Relaxed structures: SnGe7Se8

Biaxial strain was applied to SnGe7Se8 in the (001) plane. Positive strain is tensile. Indices refer to the conventional cell of the ordered crystal (Cm). The atoms and the rest of the lattice relaxed, so that the only stress is the imposed one.

SnGe7Se8 (Cm), relaxed in LDA (CP2K):
{"group": "Cm", "cell": {"a": 8.519, "b": 7.725, "c": 10.829, "beta": 90.14}, "sites": [["Ge", "2a", 0.1811, 0, 0.6291], ["Ge", "2a", 0.3183, 0.5, 0.1185], ["Ge", "2a", 0.321, 0, 0.1242], ["Ge", "4b", 0.0714, 0.2491, 0.373], ["Ge", "4b", 0.4293, 0.2492, 0.8801], ["Se", "2a", 0.1276, 0.5, 0.8623], ["Se", "2a", 0.1283, 0, 0.8597], ["Se", "2a", 0.371, 0, 0.3559], ["Se", "2a", 0.3747, 0.5, 0.3523], ["Se", "4b", 0.1216, 0.25, 0.1431], ["Se", "4b", 0.383, 0.2433, 0.6486], ["Sn", "2a", 0.1675, 0.5, 0.6084]]}

SnGe7Se8 (Cm), +0.8% biaxial strain in the (001) plane, relaxed in r2SCAN+rVV10 (our DFT code):
{"group": "Cm", "cell": {"a": 9.132, "b": 7.753, "c": 11.07, "beta": 90.03}, "sites": [["Ge", "2a", 0.1872, 0, 0.6307], ["Ge", "2a", 0.315, 0.5, 0.1245], ["Ge", "2a", 0.3164, 0, 0.1258], ["Ge", "4b", 0.0665, 0.25, 0.3716], ["Ge", "4b", 0.4334, 0.2496, 0.8762], ["Se", "2a", 0.1175, 0.5, 0.8575], ["Se", "2a", 0.1189, 0, 0.8541], ["Se", "2a", 0.3815, 0, 0.3503], ["Se", "2a", 0.3824, 0.5, 0.3501], ["Se", "4b", 0.1312, 0.2497, 0.1484], ["Se", "4b", 0.3741, 0.2428, 0.6514], ["Sn", "2a", 0.1707, 0.5, 0.6117]]}

SnGe7Se8 (Cm), +0.8% biaxial strain in the (001) plane, relaxed in rVV10 (our DFT code):
{"group": "Cm", "cell": {"a": 9.075, "b": 8.036, "c": 11.337, "beta": 90.16}, "sites": [["Ge", "2a", 0.1868, 0.5, 0.8719], ["Ge", "2a", 0.1888, 0, 0.8745], ["Ge", "2a", 0.3106, 0.5, 0.3678], ["Ge", "4b", 0.0633, 0.2505, 0.1253], ["Ge", "4b", 0.4363, 0.2503, 0.6303], ["Se", "2a", 0.1254, 0, 0.6479], ["Se", "2a", 0.1278, 0.5, 0.6464], ["Se", "2a", 0.3721, 0.5, 0.1431], ["Se", "2a", 0.3732, 0, 0.1399], ["Se", "4b", 0.1173, 0.2572, 0.3511], ["Se", "4b", 0.378, 0.2501, 0.8544], ["Sn", "2a", 0.3257, 0, 0.3863]]}

SnGe7Se8 (Cm), +0.8% biaxial strain in the (001) plane, relaxed in LDA (CP2K):
{"group": "Cm", "cell": {"a": 8.586, "b": 7.786, "c": 10.79, "beta": 90.11}, "sites": [["Ge", "2a", 0.1799, 0.5, 0.8764], ["Ge", "2a", 0.1824, 0, 0.8815], ["Ge", "2a", 0.3179, 0.5, 0.3715], ["Ge", "4b", 0.0701, 0.2507, 0.1199], ["Ge", "4b", 0.4297, 0.2508, 0.6265], ["Se", "2a", 0.1239, 0, 0.6475], ["Se", "2a", 0.1275, 0.5, 0.6445], ["Se", "2a", 0.3736, 0.5, 0.1406], ["Se", "2a", 0.3739, 0, 0.137], ["Se", "4b", 0.1182, 0.2574, 0.3519], ["Se", "4b", 0.3767, 0.25, 0.8567], ["Sn", "2a", 0.3314, 0, 0.3908]]}

SnGe7Se8 (Cm), +1.6% biaxial strain in the (001) plane, relaxed in r2SCAN+rVV10 (our DFT code):
{"group": "Cm", "cell": {"a": 9.204, "b": 7.814, "c": 11.026, "beta": 90.01}, "sites": [["Ge", "2a", 0.188, 0, 0.63], ["Ge", "2a", 0.3143, 0.5, 0.1246], ["Ge", "2a", 0.3154, 0, 0.1253], ["Ge", "4b", 0.0654, 0.2501, 0.3721], ["Ge", "4b", 0.4341, 0.2495, 0.8764], ["Se", "2a", 0.1162, 0.5, 0.8577], ["Se", "2a", 0.1173, 0, 0.8537], ["Se", "2a", 0.3827, 0, 0.3499], ["Se", "2a", 0.3836, 0.5, 0.3501], ["Se", "4b", 0.1326, 0.2497, 0.1487], ["Se", "4b", 0.373, 0.2422, 0.6512], ["Sn", "2a", 0.1723, 0.5, 0.6119]]}

SnGe7Se8 (Cm), +1.6% biaxial strain in the (001) plane, relaxed in rVV10 (our DFT code):
{"group": "Cm", "cell": {"a": 9.147, "b": 8.1, "c": 11.291, "beta": 90.14}, "sites": [["Ge", "2a", 0.1871, 0.5, 0.8725], ["Ge", "2a", 0.189, 0, 0.8746], ["Ge", "2a", 0.3103, 0.5, 0.3685], ["Ge", "4b", 0.0632, 0.2505, 0.1251], ["Ge", "4b", 0.4366, 0.2502, 0.6299], ["Se", "2a", 0.1235, 0, 0.6477], ["Se", "2a", 0.1257, 0.5, 0.6467], ["Se", "2a", 0.3745, 0.5, 0.1435], ["Se", "2a", 0.3753, 0, 0.1394], ["Se", "4b", 0.1191, 0.2578, 0.3513], ["Se", "4b", 0.3759, 0.2501, 0.8543], ["Sn", "2a", 0.3249, 0, 0.3859]]}

SnGe7Se8 (Cm), +1.6% biaxial strain in the (001) plane, relaxed in LDA (CP2K):
{"group": "Cm", "cell": {"a": 8.654, "b": 7.848, "c": 10.749, "beta": 90.09}, "sites": [["Ge", "2a", 0.1831, 0, 0.6277], ["Ge", "2a", 0.3169, 0.5, 0.1187], ["Ge", "2a", 0.3192, 0, 0.1229], ["Ge", "4b", 0.0693, 0.2493, 0.374], ["Ge", "4b", 0.4306, 0.2493, 0.8802], ["Se", "2a", 0.1246, 0, 0.8591], ["Se", "2a", 0.1246, 0.5, 0.8634], ["Se", "2a", 0.3741, 0, 0.3551], ["Se", "2a", 0.3775, 0.5, 0.3527], ["Se", "4b", 0.1248, 0.2499, 0.1434], ["Se", "4b", 0.3804, 0.242, 0.6478], ["Sn", "2a", 0.1697, 0.5, 0.6098]]}

SnGe7Se8 (Cm), +2.4% biaxial strain in the (001) plane, relaxed in r2SCAN+rVV10 (our DFT code):
{"group": "Cm", "cell": {"a": 9.277, "b": 7.876, "c": 10.977, "beta": 90.0}, "sites": [["Ge", "2a", 0.1855, 0.5, 0.8753], ["Ge", "2a", 0.1866, 0, 0.8757], ["Ge", "2a", 0.3113, 0.5, 0.3707], ["Ge", "4b", 0.0653, 0.2506, 0.1233], ["Ge", "4b", 0.4354, 0.2498, 0.6274], ["Se", "2a", 0.115, 0, 0.6499], ["Se", "2a", 0.1159, 0.5, 0.6503], ["Se", "2a", 0.3844, 0.5, 0.1466], ["Se", "2a", 0.3852, 0, 0.142], ["Se", "4b", 0.1282, 0.2584, 0.3489], ["Se", "4b", 0.3661, 0.2503, 0.8511], ["Sn", "2a", 0.3262, 0, 0.3882]]}

SnGe7Se8 (Cm), +2.4% biaxial strain in the (001) plane, relaxed in rVV10 (our DFT code):
{"group": "Cm", "cell": {"a": 9.219, "b": 8.163, "c": 11.244, "beta": 90.15}, "sites": [["Ge", "2a", 0.1878, 0.5, 0.8732], ["Ge", "2a", 0.1893, 0, 0.8746], ["Ge", "2a", 0.3099, 0.5, 0.3692], ["Ge", "4b", 0.0628, 0.2504, 0.1248], ["Ge", "4b", 0.4372, 0.2501, 0.6294], ["Se", "2a", 0.1216, 0, 0.6476], ["Se", "2a", 0.1239, 0.5, 0.6472], ["Se", "2a", 0.3765, 0.5, 0.1439], ["Se", "2a", 0.3771, 0, 0.1391], ["Se", "4b", 0.1209, 0.2584, 0.3514], ["Se", "4b", 0.3741, 0.2501, 0.8542], ["Sn", "2a", 0.3241, 0, 0.3857]]}

SnGe7Se8 (Cm), +2.4% biaxial strain in the (001) plane, relaxed in LDA (CP2K):
{"group": "Cm", "cell": {"a": 8.722, "b": 7.91, "c": 10.704, "beta": 90.07}, "sites": [["Ge", "2a", 0.184, 0, 0.6269], ["Ge", "2a", 0.3161, 0.5, 0.1186], ["Ge", "2a", 0.3182, 0, 0.1221], ["Ge", "4b", 0.0683, 0.2495, 0.3745], ["Ge", "4b", 0.4313, 0.2492, 0.8805], ["Se", "2a", 0.1227, 0, 0.8587], ["Se", "2a", 0.1231, 0.5, 0.8638], ["Se", "2a", 0.3758, 0, 0.3547], ["Se", "2a", 0.3791, 0.5, 0.3529], ["Se", "4b", 0.1264, 0.2499, 0.1436], ["Se", "4b", 0.3791, 0.2414, 0.6475], ["Sn", "2a", 0.1708, 0.5, 0.61]]}

SnGe7Se8 (Cm), +2.4% biaxial strain in the (001) plane, other dimensions held, relaxed in r2SCAN+rVV10 (our DFT code):
{"group": "Cm", "cell": {"a": 9.277, "b": 7.876, "c": 11.115, "beta": 90.02}, "sites": [["Ge", "2a", 0.1854, 0.5, 0.8731], ["Ge", "2a", 0.1863, 0, 0.8733], ["Ge", "2a", 0.3114, 0.5, 0.3686], ["Ge", "4b", 0.0653, 0.2506, 0.1254], ["Ge", "4b", 0.4353, 0.2497, 0.6292], ["Se", "2a", 0.1155, 0, 0.6502], ["Se", "2a", 0.1164, 0.5, 0.6507], ["Se", "2a", 0.3837, 0.5, 0.1471], ["Se", "2a", 0.3848, 0, 0.1432], ["Se", "4b", 0.1279, 0.2582, 0.3484], ["Se", "4b", 0.3666, 0.2503, 0.8505], ["Sn", "2a", 0.3265, 0, 0.3865]]}

SnGe7Se8 (Cm), +2.4% biaxial strain in the (001) plane, other dimensions held, relaxed in rVV10 (our DFT code):
{"group": "Cm", "cell": {"a": 9.219, "b": 8.163, "c": 11.379, "beta": 90.2}, "sites": [["Ge", "2a", 0.1889, 0.5, 0.871], ["Ge", "2a", 0.1904, 0, 0.8727], ["Ge", "2a", 0.3089, 0.5, 0.367], ["Ge", "4b", 0.0617, 0.2505, 0.1267], ["Ge", "4b", 0.438, 0.25, 0.6313], ["Se", "2a", 0.1232, 0, 0.648], ["Se", "2a", 0.1254, 0.5, 0.6474], ["Se", "2a", 0.3747, 0.5, 0.1441], ["Se", "2a", 0.3755, 0, 0.1401], ["Se", "4b", 0.1194, 0.2583, 0.351], ["Se", "4b", 0.3758, 0.25, 0.8537], ["Sn", "2a", 0.3232, 0, 0.3842]]}

SnGe7Se8 (Cm), +2.4% biaxial strain in the (001) plane, other dimensions held, relaxed in LDA (CP2K):
{"group": "Cm", "cell": {"a": 8.722, "b": 7.91, "c": 10.827, "beta": 90.25}, "sites": [["Ge", "2a", 0.1822, 0.5, 0.8758], ["Ge", "2a", 0.1842, 0, 0.8791], ["Ge", "2a", 0.316, 0.5, 0.3706], ["Ge", "4b", 0.0682, 0.2508, 0.1215], ["Ge", "4b", 0.4315, 0.2503, 0.6275], ["Se", "2a", 0.1216, 0, 0.6473], ["Se", "2a", 0.1249, 0.5, 0.6455], ["Se", "2a", 0.3759, 0, 0.1373], ["Se", "2a", 0.3761, 0.5, 0.1413], ["Se", "4b", 0.1204, 0.2585, 0.352], ["Se", "4b", 0.3747, 0.25, 0.8562], ["Sn", "2a", 0.3296, 0, 0.3886]]}
